Relaxed structures: NbN

A uniaxial stress strained NbN along [0001]. Positive strain is tensile. The atoms and the rest of the lattice relaxed, so that the only stress is the imposed one.

NbN (P-6m2), -1% uniaxial strain along [0001], relaxed in PBEsol (GPAW):
{"group": "P-6m2", "cell": {"a": 2.935, "c": 2.822}, "sites": [["N", "1a", 0, 0, 0], ["Nb", "1d", "1/3", "2/3", 0.5]]}

NbN (P-6m2), +1% uniaxial strain along [0001], relaxed in PBEsol (GPAW):
{"group": "P-6m2", "cell": {"a": 2.924, "c": 2.879}, "sites": [["N", "1a", 0, 0, 0], ["Nb", "1d", "1/3", "2/3", 0.5]]}

NbN (P-6m2), +2% uniaxial strain along [0001], relaxed in PBEsol (GPAW):
{"group": "P-6m2", "cell": {"a": 2.919, "c": 2.908}, "sites": [["N", "1a", 0, 0, 0], ["Nb", "1d", "1/3", "2/3", 0.5]]}

NbN (P-6m2), +2% uniaxial strain along [0001], other dimensions held, relaxed in PBEsol (GPAW):
{"group": "P-6m2", "cell": {"a": 2.929, "c": 2.908}, "sites": [["N", "1a", 0, 0, 0], ["Nb", "1d", "1/3", "2/3", 0.5]]}
